Ba2LiAg3InGe3 (P-4m2)

This crystal was modelled from Ba2MgAg3Sn4 (P-4m2) by replacing Mg by Li, then replacing Sn by In, then replacing 75% of the In by Ge in an ordered pattern.

VASP relaxed the cell in r2SCAN, with PBE PAW potentials (Li_sv, Ge_d, Ag, In_d, Ba_sv_GW), a 520 eV cutoff, Gaussian smearing of 0.1 eV. A copy was also relaxed with PBEsol (GPAW) and the machine-learned potential PET-OMat-S.

Computing times, on virtual CPUs of a shared Intel Xeon server
Method | k-points | One run
r2SCAN (VASP) | 7×7×3 | not given
PBEsol (GPAW) | 7×7×3 | 1.7 min on 2 CPUs
PET-OMat-S | n/a | under 1 s on 1 CPU
One run is the wall time to compute the 10-atom cell from scratch, at fixed geometry with those k-points, plus any analysis of its bands, orbitals and charges, which differs between methods.

Optical values are for the mean permittivity over polarisations, from direct transitions, broadened by 0.1 eV or more, and lack excitons, local fields and phonons. They have a k-mesh of their own (10×10×4), which can leave them a few per cent off. Free electrons have Gaussian fillings of 0.2 eV here, and an assumed damping of 0.1 eV. In tests on known metals, the reflectance of orange or red light was typically 5 points off, but up to 30 in coloured ones such as copper and gold. In tests on known crystals, the index and extinction at 193 nm were typically 0.1 off, and at times 0.6. The density of states is a broadened average over interpolated bands, and can be 20% or more from the value at the Fermi level itself.

The crystal is tetragonal (P-4m2). Its primitive cell in extended XYZ format, in Å:
10
Lattice="4.6292 0 0 0 4.6292 0 0 0 11.1065" pbc="T T T"
Li 0 0 0
Ag 2.315 2.315 0
Ag 0 2.315 7.118
Ag 2.315 0 3.989
Ge 2.315 2.315 5.553
Ge 0 2.315 9.75
Ge 2.315 0 1.357
In 0 0 5.553
Ba 0 2.315 2.639
Ba 2.315 0 8.468

At 0 K, PET-OMat-S finds no imaginary vibration in a supercell of 40 atoms. Its r2SCAN energy of mixing from Ba2LiAg3In4 and Ba2LiAg3Ge4 in the P-4m2 structure is −19 meV/atom.

Formation energy (eV/atom): r2SCAN gives −0.349, PBEsol gives −0.343, PET-OMat-S gives −0.326
Volume per atom (Å³): r2SCAN gives 23.80, PBEsol gives 23.04, PET-OMat-S gives 24.59
Reflectance at 589 nm (%): r2SCAN gives 57.9, PBEsol gives 53.9
Refractive index at 589 nm: r2SCAN gives 1.38, PBEsol gives 1.49
Extinction coefficient at 193 nm: r2SCAN gives 1.68, PBEsol gives 1.71
Bulk modulus (GPa): PET-OMat-S gives 47
Density of states within 0.4 eV of E_F (states/eV per atom): r2SCAN gives 0.50, PBEsol gives 0.52

It has no band gap in r2SCAN.